Relaxed structures: Ti4NbAl2C3

In Ti4NbAl2C3, one C atom in 12 (site 1 of 3) was replaced by B, P or S. All runs used one cell of 40 atoms, in which the atoms and the lattice relaxed.

B substituting for C (site 1 of 3) in Ti4NbAl2C3 (R3m), 1 in 12, relaxed in PBEsol:
{"group": "R3m", "cell": {"a": 6.14, "c": 48.283}, "sites": [["Al", "3a", 0, 0, 0.0973], ["Al", "3a", 0, 0, 0.9037], ["Al", "9b", 0.0005, 0.5003, 0.9038], ["Al", "9b", 0.167, 0.3341, 0.4303], ["B", "3a", 0, 0, 0.3588], ["C", "3a", 0, 0, 0.5003], ["C", "3a", 0, 0, 0.6393], ["C", "9b", 0.0006, 0.5003, 0.6394], ["C", "9b", 0.1667, 0.3334, 0.8337], ["C", "9b", 0.1668, 0.3336, 0.6921], ["Nb", "3a", 0, 0, 0.7163], ["Nb", "9b", 0.0045, 0.5023, 0.7169], ["Ti", "3a", 0, 0, 0.1903], ["Ti", "3a", 0, 0, 0.2845], ["Ti", "3a", 0, 0, 0.8103], ["Ti", "3a", 0, 0, 0.9995], ["Ti", "9b", 0, 0.5, 0.1903], ["Ti", "9b", 0.1667, 0.3334, 0.1435], ["Ti", "9b", 0.1673, 0.3346, 0.6174], ["Ti", "9b", 0.1691, 0.3383, 0.3324]]}

P substituting for C (site 1 of 3) in Ti4NbAl2C3 (R3m), 1 in 12, relaxed in PBEsol:
{"group": "R3m", "cell": {"a": 6.167, "c": 48.58}, "sites": [["Al", "3a", 0, 0, 0.0989], ["Al", "3a", 0, 0, 0.9034], ["Al", "9b", 0.0016, 0.5008, 0.9036], ["Al", "9b", 0.1686, 0.3372, 0.431], ["C", "3a", 0, 0, 0.5007], ["C", "3a", 0, 0, 0.638], ["C", "9b", 0.0004, 0.5002, 0.3585], ["C", "9b", 0.0021, 0.5011, 0.6385], ["C", "9b", 0.1667, 0.3334, 0.834], ["Nb", "3a", 0, 0, 0.7165], ["Nb", "9b", 0.0193, 0.5097, 0.7184], ["P", "3a", 0, 0, 0.3583], ["Ti", "3a", 0, 0, 0.1904], ["Ti", "3a", 0, 0, 0.2839], ["Ti", "3a", 0, 0, 0.8108], ["Ti", "3a", 0, 0, 0.9994], ["Ti", "9b", 0, 0.5, 0.1905], ["Ti", "9b", 0.167, 0.3339, 0.144], ["Ti", "9b", 0.1688, 0.3375, 0.6165], ["Ti", "9b", 0.1755, 0.3511, 0.3315]]}

S substituting for C (site 1 of 3) in Ti4NbAl2C3 (R3m), 1 in 12, relaxed in PBEsol:
{"group": "R3m", "cell": {"a": 6.153, "c": 48.616}, "sites": [["Al", "3a", 0, 0, 0.4035], ["Al", "3a", 0, 0, 0.5988], ["Al", "9b", 0.0013, 0.5007, 0.4036], ["Al", "9b", 0.1686, 0.3372, 0.931], ["C", "3a", 0, 0, 0.0008], ["C", "3a", 0, 0, 0.1381], ["C", "9b", 0.001, 0.5005, 0.8584], ["C", "9b", 0.0014, 0.5007, 0.1387], ["C", "9b", 0.1667, 0.3334, 0.334], ["Nb", "3a", 0, 0, 0.2166], ["Nb", "9b", 0.0189, 0.5094, 0.2184], ["S", "3a", 0, 0, 0.8582], ["Ti", "3a", 0, 0, 0.3107], ["Ti", "3a", 0, 0, 0.4993], ["Ti", "3a", 0, 0, 0.6904], ["Ti", "3a", 0, 0, 0.7836], ["Ti", "9b", 0.1667, 0.3333, 0.0238], ["Ti", "9b", 0.167, 0.3339, 0.644], ["Ti", "9b", 0.1687, 0.3374, 0.1164], ["Ti", "9b", 0.1753, 0.3507, 0.8315]]}
